Relaxed structures: ZrTiN2

In ZrTiN2, one N atom in 24 (site 3 of 6) was replaced by C, P or S. All runs used one cell of 48 atoms, in which the atoms and the lattice relaxed.

ZrTiN2 (P4mm), relaxed in r2SCAN+SOC:
{"group": "P4mm", "cell": {"a": 3.14, "c": 13.3}, "sites": [["N", "1a", 0, 0, 0.0041], ["N", "1a", 0, 0, 0.3264], ["N", "1a", 0, 0, 0.6676], ["N", "1b", 0.5, 0.5, 0.17], ["N", "1b", 0.5, 0.5, 0.4948], ["N", "1b", 0.5, 0.5, 0.8374], ["Ti", "1a", 0, 0, 0.1742], ["Ti", "1a", 0, 0, 0.8352], ["Ti", "1b", 0.5, 0.5, 0.3243], ["Zr", "1a", 0, 0, 0.4899], ["Zr", "1b", 0.5, 0.5, 0.0028], ["Zr", "1b", 0.5, 0.5, 0.6735]]}

C substituting for N (site 3 of 6) in ZrTiN2 (P4mm), 1 in 24, relaxed in r2SCAN:
{"group": "I4mm", "cell": {"a": 6.29, "c": 26.604}, "sites": [["C", "2a", 0, 0, 0.2531], ["N", "2a", 0, 0, 0.0815], ["N", "2a", 0, 0, 0.415], ["N", "2a", 0, 0, 0.5816], ["N", "2a", 0, 0, 0.7521], ["N", "2a", 0, 0, 0.9149], ["N", "4b", 0, 0.5, 0.0814], ["N", "4b", 0, 0.5, 0.2528], ["N", "4b", 0, 0.5, 0.415], ["N", "8c", 0.2493, 0.2493, 0.6656], ["N", "8c", 0.2493, 0.2493, 0.8371], ["N", "8c", 0.25, 0.25, 0.4979], ["Ti", "2a", 0, 0, 0.3366], ["Ti", "2a", 0, 0, 0.8379], ["Ti", "4b", 0, 0.5, 0.3379], ["Ti", "8c", 0.2491, 0.2491, 0.082], ["Ti", "8c", 0.2499, 0.2499, 0.4132], ["Zr", "2a", 0, 0, 0.1649], ["Zr", "2a", 0, 0, 0.4989], ["Zr", "2a", 0, 0, 0.6634], ["Zr", "2a", 0, 0, 0.9984], ["Zr", "4b", 0, 0.5, 0.1632], ["Zr", "4b", 0, 0.5, 0.4987], ["Zr", "8c", 0.2495, 0.2495, 0.2551]]}

C substituting for N (site 3 of 6) in ZrTiN2 (P4mm), 1 in 24, relaxed in PBEsol:
{"group": "I4mm", "cell": {"a": 6.247, "c": 26.381}, "sites": [["C", "2a", 0, 0, 0.2533], ["N", "2a", 0, 0, 0.0816], ["N", "2a", 0, 0, 0.4148], ["N", "2a", 0, 0, 0.5818], ["N", "2a", 0, 0, 0.7526], ["N", "2a", 0, 0, 0.9146], ["N", "4b", 0, 0.5, 0.0817], ["N", "4b", 0, 0.5, 0.2531], ["N", "4b", 0, 0.5, 0.4147], ["N", "8c", 0.2495, 0.2495, 0.6652], ["N", "8c", 0.2495, 0.2495, 0.8371], ["N", "8c", 0.25, 0.25, 0.4981], ["Ti", "2a", 0, 0, 0.3363], ["Ti", "2a", 0, 0, 0.8375], ["Ti", "4b", 0, 0.5, 0.3374], ["Ti", "8c", 0.2497, 0.2497, 0.082], ["Ti", "8c", 0.25, 0.25, 0.4137], ["Zr", "2a", 0, 0, 0.1652], ["Zr", "2a", 0, 0, 0.4988], ["Zr", "2a", 0, 0, 0.664], ["Zr", "2a", 0, 0, 0.9984], ["Zr", "4b", 0, 0.5, 0.1639], ["Zr", "4b", 0, 0.5, 0.4986], ["Zr", "8c", 0.2498, 0.2498, 0.2545]]}

C substituting for N (site 3 of 6) in ZrTiN2 (P4mm), 1 in 24, relaxed in r2SCAN+SOC:
{"group": "I4mm", "cell": {"a": 6.29, "c": 26.605}, "sites": [["C", "2a", 0, 0, 0.2531], ["N", "2a", 0, 0, 0.0815], ["N", "2a", 0, 0, 0.415], ["N", "2a", 0, 0, 0.5816], ["N", "2a", 0, 0, 0.7521], ["N", "2a", 0, 0, 0.9149], ["N", "4b", 0, 0.5, 0.0814], ["N", "4b", 0, 0.5, 0.2528], ["N", "4b", 0, 0.5, 0.415], ["N", "8c", 0.2493, 0.2493, 0.6656], ["N", "8c", 0.2493, 0.2493, 0.8371], ["N", "8c", 0.25, 0.25, 0.4979], ["Ti", "2a", 0, 0, 0.3366], ["Ti", "2a", 0, 0, 0.8379], ["Ti", "4b", 0, 0.5, 0.338], ["Ti", "8c", 0.2491, 0.2491, 0.082], ["Ti", "8c", 0.2499, 0.2499, 0.4132], ["Zr", "2a", 0, 0, 0.1649], ["Zr", "2a", 0, 0, 0.4989], ["Zr", "2a", 0, 0, 0.6634], ["Zr", "2a", 0, 0, 0.9984], ["Zr", "4b", 0, 0.5, 0.1632], ["Zr", "4b", 0, 0.5, 0.4987], ["Zr", "8c", 0.2495, 0.2495, 0.2551]]}

P substituting for N (site 3 of 6) in ZrTiN2 (P4mm), 1 in 24, relaxed in r2SCAN:
{"group": "I4mm", "cell": {"a": 6.341, "c": 26.801}, "sites": [["N", "2a", 0, 0, 0.0788], ["N", "2a", 0, 0, 0.4168], ["N", "2a", 0, 0, 0.581], ["N", "2a", 0, 0, 0.7498], ["N", "2a", 0, 0, 0.9153], ["N", "4b", 0, 0.5, 0.0812], ["N", "4b", 0, 0.5, 0.2535], ["N", "4b", 0, 0.5, 0.4155], ["N", "8c", 0.248, 0.248, 0.8386], ["N", "8c", 0.2484, 0.2484, 0.6642], ["N", "8c", 0.25, 0.25, 0.9976], ["P", "2a", 0, 0, 0.2518], ["Ti", "2a", 0, 0, 0.3408], ["Ti", "2a", 0, 0, 0.84], ["Ti", "4b", 0, 0.5, 0.3389], ["Ti", "8c", 0.247, 0.247, 0.4138], ["Ti", "8c", 0.2493, 0.2493, 0.0808], ["Zr", "2a", 0, 0, 0.1586], ["Zr", "2a", 0, 0, 0.4993], ["Zr", "2a", 0, 0, 0.6613], ["Zr", "2a", 0, 0, 0.9977], ["Zr", "4b", 0, 0.5, 0.1625], ["Zr", "4b", 0, 0.5, 0.4986], ["Zr", "8c", 0.2373, 0.2373, 0.7571]]}

P substituting for N (site 3 of 6) in ZrTiN2 (P4mm), 1 in 24, relaxed in PBEsol:
{"group": "I4mm", "cell": {"a": 6.298, "c": 26.55}, "sites": [["N", "2a", 0, 0, 0.079], ["N", "2a", 0, 0, 0.4167], ["N", "2a", 0, 0, 0.5813], ["N", "2a", 0, 0, 0.7506], ["N", "2a", 0, 0, 0.915], ["N", "4b", 0, 0.5, 0.0814], ["N", "4b", 0, 0.5, 0.2536], ["N", "4b", 0, 0.5, 0.4152], ["N", "8c", 0.2481, 0.2481, 0.8384], ["N", "8c", 0.2488, 0.2488, 0.6641], ["N", "8c", 0.2499, 0.2499, 0.9978], ["P", "2a", 0, 0, 0.2522], ["Ti", "2a", 0, 0, 0.3409], ["Ti", "2a", 0, 0, 0.8392], ["Ti", "4b", 0, 0.5, 0.3383], ["Ti", "8c", 0.2477, 0.2477, 0.4142], ["Ti", "8c", 0.2497, 0.2497, 0.0809], ["Zr", "2a", 0, 0, 0.1591], ["Zr", "2a", 0, 0, 0.4992], ["Zr", "2a", 0, 0, 0.6621], ["Zr", "2a", 0, 0, 0.9978], ["Zr", "4b", 0, 0.5, 0.1633], ["Zr", "4b", 0, 0.5, 0.4986], ["Zr", "8c", 0.2371, 0.2371, 0.7561]]}

P substituting for N (site 3 of 6) in ZrTiN2 (P4mm), 1 in 24, relaxed in r2SCAN+SOC:
{"group": "I4mm", "cell": {"a": 6.341, "c": 26.803}, "sites": [["N", "2a", 0, 0, 0.0788], ["N", "2a", 0, 0, 0.4168], ["N", "2a", 0, 0, 0.581], ["N", "2a", 0, 0, 0.7497], ["N", "2a", 0, 0, 0.9153], ["N", "4b", 0, 0.5, 0.0811], ["N", "4b", 0, 0.5, 0.2535], ["N", "4b", 0, 0.5, 0.4155], ["N", "8c", 0.248, 0.248, 0.8386], ["N", "8c", 0.2484, 0.2484, 0.6642], ["N", "8c", 0.25, 0.25, 0.9975], ["P", "2a", 0, 0, 0.2518], ["Ti", "2a", 0, 0, 0.3408], ["Ti", "2a", 0, 0, 0.84], ["Ti", "4b", 0, 0.5, 0.339], ["Ti", "8c", 0.2466, 0.2466, 0.4138], ["Ti", "8c", 0.2488, 0.2488, 0.0808], ["Zr", "2a", 0, 0, 0.1586], ["Zr", "2a", 0, 0, 0.4994], ["Zr", "2a", 0, 0, 0.6612], ["Zr", "2a", 0, 0, 0.9977], ["Zr", "4b", 0, 0.5, 0.1625], ["Zr", "4b", 0, 0.5, 0.4986], ["Zr", "8c", 0.2373, 0.2373, 0.7572]]}

S substituting for N (site 3 of 6) in ZrTiN2 (P4mm), 1 in 24, relaxed in r2SCAN:
{"group": "I4mm", "cell": {"a": 6.336, "c": 26.779}, "sites": [["N", "2a", 0, 0, 0.0785], ["N", "2a", 0, 0, 0.4168], ["N", "2a", 0, 0, 0.5809], ["N", "2a", 0, 0, 0.751], ["N", "2a", 0, 0, 0.9152], ["N", "4b", 0, 0.5, 0.0811], ["N", "4b", 0, 0.5, 0.2532], ["N", "4b", 0, 0.5, 0.4154], ["N", "8c", 0.2489, 0.2489, 0.8382], ["N", "8c", 0.2495, 0.2495, 0.665], ["N", "8c", 0.2499, 0.2499, 0.9976], ["S", "2a", 0, 0, 0.2515], ["Ti", "2a", 0, 0, 0.3417], ["Ti", "2a", 0, 0, 0.8392], ["Ti", "4b", 0, 0.5, 0.3388], ["Ti", "8c", 0.2473, 0.2473, 0.4136], ["Ti", "8c", 0.25, 0.25, 0.5811], ["Zr", "2a", 0, 0, 0.1573], ["Zr", "2a", 0, 0, 0.4992], ["Zr", "2a", 0, 0, 0.6613], ["Zr", "2a", 0, 0, 0.9979], ["Zr", "4b", 0, 0.5, 0.1628], ["Zr", "4b", 0, 0.5, 0.4985], ["Zr", "8c", 0.2348, 0.2348, 0.7569]]}

S substituting for N (site 3 of 6) in ZrTiN2 (P4mm), 1 in 24, relaxed in PBEsol:
{"group": "I4mm", "cell": {"a": 6.294, "c": 26.519}, "sites": [["N", "2a", 0, 0, 0.079], ["N", "2a", 0, 0, 0.4166], ["N", "2a", 0, 0, 0.5814], ["N", "2a", 0, 0, 0.7522], ["N", "2a", 0, 0, 0.9148], ["N", "4b", 0, 0.5, 0.0814], ["N", "4b", 0, 0.5, 0.2534], ["N", "4b", 0, 0.5, 0.415], ["N", "8c", 0.2488, 0.2488, 0.838], ["N", "8c", 0.2499, 0.2499, 0.9981], ["N", "8c", 0.2499, 0.2499, 0.6645], ["S", "2a", 0, 0, 0.2523], ["Ti", "2a", 0, 0, 0.3418], ["Ti", "2a", 0, 0, 0.8385], ["Ti", "4b", 0, 0.5, 0.3381], ["Ti", "8c", 0.2475, 0.2475, 0.4142], ["Ti", "8c", 0.2496, 0.2496, 0.5812], ["Zr", "2a", 0, 0, 0.1582], ["Zr", "2a", 0, 0, 0.499], ["Zr", "2a", 0, 0, 0.6626], ["Zr", "2a", 0, 0, 0.9978], ["Zr", "4b", 0, 0.5, 0.1636], ["Zr", "4b", 0, 0.5, 0.4984], ["Zr", "8c", 0.2352, 0.2352, 0.7554]]}

S substituting for N (site 3 of 6) in ZrTiN2 (P4mm), 1 in 24, relaxed in r2SCAN+SOC:
{"group": "I4mm", "cell": {"a": 6.336, "c": 26.778}, "sites": [["N", "2a", 0, 0, 0.0785], ["N", "2a", 0, 0, 0.4168], ["N", "2a", 0, 0, 0.5809], ["N", "2a", 0, 0, 0.7509], ["N", "2a", 0, 0, 0.9152], ["N", "4b", 0, 0.5, 0.0811], ["N", "4b", 0, 0.5, 0.2532], ["N", "4b", 0, 0.5, 0.4154], ["N", "8c", 0.2489, 0.2489, 0.8382], ["N", "8c", 0.2495, 0.2495, 0.665], ["N", "8c", 0.2499, 0.2499, 0.9976], ["S", "2a", 0, 0, 0.2516], ["Ti", "2a", 0, 0, 0.3418], ["Ti", "2a", 0, 0, 0.8392], ["Ti", "4b", 0, 0.5, 0.3388], ["Ti", "8c", 0.2473, 0.2473, 0.4136], ["Ti", "8c", 0.2498, 0.2498, 0.0811], ["Zr", "2a", 0, 0, 0.1573], ["Zr", "2a", 0, 0, 0.4992], ["Zr", "2a", 0, 0, 0.6612], ["Zr", "2a", 0, 0, 0.9979], ["Zr", "4b", 0, 0.5, 0.1628], ["Zr", "4b", 0, 0.5, 0.4985], ["Zr", "8c", 0.2348, 0.2348, 0.7569]]}
